Relaxed structures: InAl4Sb5

In InAl4Sb5, one Sb atom in 15 (site 2 of 5) was replaced by Si, S or Ge. All runs used one cell of 30 atoms, in which the atoms and the lattice relaxed.

InAl4Sb5 (Cm), relaxed in r2SCAN (VASP):
{"group": "Cm", "cell": {"a": 7.66, "b": 4.424, "c": 18.239, "beta": 98.04}, "sites": [["Al", "2a", 0.0994, 0.5, 0.7982], ["Al", "2a", 0.2007, 0, 0.6019], ["Al", "2a", 0.3018, 0.5, 0.4057], ["Al", "2a", 0.4983, 0.5, 0.9948], ["In", "2a", 0.3997, 0, 0.1988], ["Sb", "2a", 0.0501, 0.5, 0.65], ["Sb", "2a", 0.1511, 0, 0.4536], ["Sb", "2a", 0.2529, 0.5, 0.2583], ["Sb", "2a", 0.3475, 0, 0.0423], ["Sb", "2a", 0.4487, 0.5, 0.8464]]}

Si substituting for Sb (site 2 of 5) in InAl4Sb5 (Cm), 1 in 15, relaxed in r2SCAN (VASP):
30
Lattice="-0.0022 -7.6207 -0.0148 -6.5986 -3.8123 0.0148 2.2595 -1.3045 -17.9477" pbc="T T T"
Sb -4.337 -10.194 -17.215
Sb -2.146 -6.383 -17.207
Sb 0.059 -2.58 -17.215
In -4.353 -10.189 -14.4
In -2.157 -6.377 -14.388
In 0.046 -2.569 -14.4
Sb -4.351 -7.655 -13.271
Sb 0.055 -7.654 -13.29
Sb -2.146 -3.838 -13.271
Al -4.367 -7.642 -10.595
Al 0.032 -7.641 -10.613
Al -2.166 -3.83 -10.595
Sb -2.162 -8.909 -9.743
Sb -4.356 -5.107 -9.727
Sb 0.034 -5.107 -9.743
Al -2.179 -8.729 -7.032
Al -4.227 -5.182 -7.013
Al -0.13 -5.182 -7.032
Sb -4.371 -10.178 -6.325
Si -2.17 -6.369 -6.297
Sb 0.028 -2.558 -6.325
Al -2.201 -6.351 -3.839
Al -4.399 -10.163 -3.659
Al 0.001 -2.542 -3.659
Sb -4.37 -7.612 -2.812
Sb -0.018 -7.612 -2.829
Sb -2.194 -3.843 -2.812
Al -0.014 -7.614 -0.162
Al -4.4 -7.613 -0.146
Al -2.208 -3.816 -0.146

Si substituting for Sb (site 2 of 5) in InAl4Sb5 (Cm), 1 in 15, relaxed in PBEsol (VASP):
30
Lattice="-0.0027 -7.5995 -0.0162 -6.58 -3.8021 0.0162 2.2587 -1.3041 -17.8774" pbc="T T T"
Sb -4.319 -10.17 -17.144
Sb -2.134 -6.369 -17.134
Sb 0.065 -2.576 -17.144
In -4.335 -10.163 -14.345
In -2.145 -6.363 -14.331
In 0.051 -2.565 -14.345
Sb -4.333 -7.638 -13.221
Sb 0.062 -7.637 -13.242
Sb -2.134 -3.83 -13.221
Al -4.352 -7.621 -10.551
Al 0.033 -7.62 -10.571
Al -2.159 -3.822 -10.551
Sb -2.154 -8.887 -9.702
Sb -4.344 -5.093 -9.684
Sb 0.037 -5.093 -9.702
Al -2.171 -8.708 -6.999
Al -4.215 -5.168 -6.979
Al -0.127 -5.167 -6.999
Sb -4.358 -10.151 -6.31
Si -2.163 -6.352 -6.277
Sb 0.029 -2.552 -6.31
Al -2.194 -6.334 -3.825
Al -4.386 -10.135 -3.648
Al 0.001 -2.536 -3.648
Sb -4.355 -7.591 -2.804
Sb -0.019 -7.59 -2.822
Sb -2.187 -3.834 -2.804
Al -0.013 -7.593 -0.161
Al -4.388 -7.592 -0.144
Al -2.202 -3.806 -0.144

S substituting for Sb (site 2 of 5) in InAl4Sb5 (Cm), 1 in 15, relaxed in r2SCAN (VASP):
30
Lattice="0.0171 -7.6234 -0.0071 -6.6106 -3.7969 0.0071 2.2378 -1.292 -17.8358" pbc="T T T"
Sb -4.346 -10.161 -17.126
Sb -2.182 -6.354 -17.104
Sb 0.033 -2.576 -17.126
In -4.358 -10.165 -14.304
In -2.173 -6.359 -14.266
In 0.031 -2.564 -14.304
Sb -4.386 -7.633 -13.194
Sb 0.051 -7.643 -13.22
Sb -2.176 -3.805 -13.194
Al 0.053 -7.644 -10.556
Al -4.397 -7.634 -10.532
Al -2.181 -3.795 -10.532
Sb -2.171 -8.86 -9.67
Sb -4.357 -5.098 -9.665
Sb -0.007 -5.11 -9.67
Al -2.167 -8.783 -7.001
Al -4.264 -5.152 -6.999
Al -0.071 -5.152 -7.001
Sb -4.371 -10.163 -6.255
Sb 0.023 -2.553 -6.255
S -2.206 -6.34 -6.237
Al -2.192 -6.348 -3.796
Al -4.387 -10.154 -3.614
Al 0.006 -2.544 -3.614
Sb -4.368 -7.595 -2.826
Sb -0.021 -7.602 -2.839
Sb -2.2 -3.84 -2.826
Al -0.005 -7.611 -0.153
Al -4.368 -7.595 -0.143
Al -2.2 -3.84 -0.143

S substituting for Sb (site 2 of 5) in InAl4Sb5 (Cm), 1 in 15, relaxed in PBEsol (VASP):
30
Lattice="0.008 -7.6211 -0.0024 -6.604 -3.8036 0.0024 2.2139 -1.2782 -17.7716" pbc="T T T"
Sb -4.364 -10.153 -17.065
Sb 0.014 -2.569 -17.065
Sb -2.203 -6.345 -17.037
In -4.379 -10.157 -14.254
In 0.011 -2.554 -14.254
In -2.195 -6.349 -14.211
Sb -4.405 -7.628 -13.154
Sb 0.028 -7.633 -13.18
Sb -2.192 -3.796 -13.154
Al -4.412 -7.631 -10.497
Al 0.033 -7.636 -10.52
Al -2.194 -3.788 -10.497
Sb -2.187 -8.851 -9.645
Sb -4.365 -5.096 -9.64
Sb -0.024 -5.105 -9.645
Al -2.184 -8.767 -6.983
Al -4.282 -5.144 -6.979
Al -0.095 -5.15 -6.983
Sb -4.386 -10.156 -6.223
S -2.198 -6.347 -6.229
Sb 0.006 -2.548 -6.223
Al -2.197 -6.348 -3.782
Al -4.394 -10.155 -3.578
Al 0.002 -2.542 -3.578
Sb -4.368 -7.595 -2.815
Sb -0.027 -7.601 -2.822
Sb -2.202 -3.845 -2.815
Al -4.366 -7.596 -0.139
Al -0.012 -7.609 -0.143
Al -2.201 -3.846 -0.139

Ge substituting for Sb (site 2 of 5) in InAl4Sb5 (Cm), 1 in 15, relaxed in r2SCAN (VASP):
30
Lattice="-0.0018 -7.6263 -0.015 -6.6037 -3.8147 0.015 2.2617 -1.3058 -17.9604" pbc="T T T"
Sb -4.342 -10.202 -17.224
Sb -2.147 -6.388 -17.218
Sb 0.059 -2.58 -17.224
In -4.354 -10.197 -14.408
In -2.155 -6.383 -14.399
In 0.049 -2.572 -14.408
Sb -4.351 -7.661 -13.284
Sb 0.057 -7.661 -13.302
Sb -2.146 -3.843 -13.284
Al -4.369 -7.647 -10.609
Al 0.032 -7.646 -10.625
Al -2.167 -3.834 -10.609
Sb -2.163 -8.917 -9.757
Sb 0.035 -5.109 -9.757
Sb -4.359 -5.111 -9.74
Al -2.18 -8.752 -7.048
Al -4.245 -5.177 -7.027
Al -0.116 -5.177 -7.048
Sb -4.375 -10.185 -6.326
Ge -2.17 -6.374 -6.303
Sb 0.028 -2.56 -6.326
Al -2.205 -6.355 -3.82
Al -4.402 -10.169 -3.659
Al 0 -2.544 -3.659
Sb -4.377 -7.618 -2.808
Sb -0.016 -7.618 -2.826
Sb -2.196 -3.842 -2.808
Al -0.014 -7.619 -0.158
Al -4.405 -7.619 -0.141
Al -2.209 -3.817 -0.141

Ge substituting for Sb (site 2 of 5) in InAl4Sb5 (Cm), 1 in 15, relaxed in PBEsol (VASP):
30
Lattice="-0.0025 -7.6049 -0.0166 -6.5848 -3.8046 0.0166 2.262 -1.3059 -17.8877" pbc="T T T"
Sb -4.322 -10.178 -17.15
Sb -2.133 -6.375 -17.143
Sb 0.066 -2.577 -17.15
In -4.338 -10.172 -14.35
In -2.145 -6.368 -14.34
In 0.053 -2.567 -14.35
Sb 0.062 -7.642 -13.252
Sb -4.333 -7.643 -13.232
Sb -2.135 -3.835 -13.232
Al -4.354 -7.626 -10.564
Al 0.033 -7.625 -10.582
Al -2.16 -3.826 -10.564
Sb -2.155 -8.896 -9.716
Sb -4.347 -5.097 -9.696
Sb 0.039 -5.095 -9.716
Al -2.171 -8.732 -7.016
Al -4.23 -5.164 -6.992
Al -0.111 -5.163 -7.016
Sb -4.36 -10.159 -6.31
Ge -2.16 -6.359 -6.283
Sb 0.031 -2.554 -6.31
Al -2.197 -6.338 -3.806
Al -4.389 -10.142 -3.647
Al 0.001 -2.537 -3.647
Sb -4.362 -7.597 -2.798
Sb -0.017 -7.597 -2.819
Sb -2.189 -3.834 -2.798
Al -0.013 -7.599 -0.157
Al -4.393 -7.599 -0.138
Al -2.203 -3.806 -0.138
